Relaxed structures: WC

In WC, every W atom was replaced by V, Nb or Mo. Each began in the structure of WC, and the atoms and the lattice relaxed within its symmetry.

WC (P-6m2), relaxed in PBE+rVV10L (VASP):
{"group": "P-6m2", "cell": {"a": 2.914, "c": 2.844}, "sites": [["C", "1e", "2/3", "1/3", 0], ["W", "1b", 0, 0, 0.5]]}

VC (P-6m2), spin-polarized, relaxed in PBEsol (GPAW):
{"group": "P-6m2", "cell": {"a": 2.812, "c": 2.659}, "sites": [["C", "1e", "2/3", "1/3", 0], ["V", "1b", 0, 0, 0.5]]}

VC (P-6m2), spin-polarized, relaxed in PBE+rVV10L (VASP):
{"group": "P-6m2", "cell": {"a": 2.833, "c": 2.672}, "sites": [["C", "1e", "2/3", "1/3", 0], ["V", "1b", 0, 0, 0.5]]}

NbC (P-6m2), relaxed in PBE+rVV10L (VASP):
{"group": "P-6m2", "cell": {"a": 3.061, "c": 2.891}, "sites": [["C", "1e", "2/3", "1/3", 0], ["Nb", "1b", 0, 0, 0.5]]}

NbC (P-6m2), relaxed in PBE (CP2K):
{"group": "P-6m2", "cell": {"a": 3.064, "c": 2.887}, "sites": [["C", "1e", "2/3", "1/3", 0], ["Nb", "1b", 0, 0, 0.5]]}

MoC (P-6m2), relaxed in PBE+rVV10L (VASP):
{"group": "P-6m2", "cell": {"a": 2.909, "c": 2.821}, "sites": [["C", "1e", "2/3", "1/3", 0], ["Mo", "1b", 0, 0, 0.5]]}

MoC (P-6m2), relaxed in PBE (CP2K):
{"group": "P-6m2", "cell": {"a": 2.923, "c": 2.833}, "sites": [["C", "1e", "2/3", "1/3", 0], ["Mo", "1b", 0, 0, 0.5]]}

NbC (P-6m2), held on the lattice of WC, relaxed in PBEsol (GPAW):
{"group": "P-6m2", "cell": {"a": 2.898, "c": 2.828}, "sites": [["C", "1e", "2/3", "1/3", 0], ["Nb", "1b", 0, 0, 0.5]]}

NbC (P-6m2), held on the lattice of WC, relaxed in PBE+rVV10L (VASP):
{"group": "P-6m2", "cell": {"a": 2.914, "c": 2.844}, "sites": [["C", "1e", "2/3", "1/3", 0], ["Nb", "1b", 0, 0, 0.5]]}

NbC (P-6m2), held on the lattice of WC, relaxed in PBE (CP2K):
{"group": "P-6m2", "cell": {"a": 2.914, "c": 2.841}, "sites": [["C", "1e", "2/3", "1/3", 0], ["Nb", "1b", 0, 0, 0.5]]}
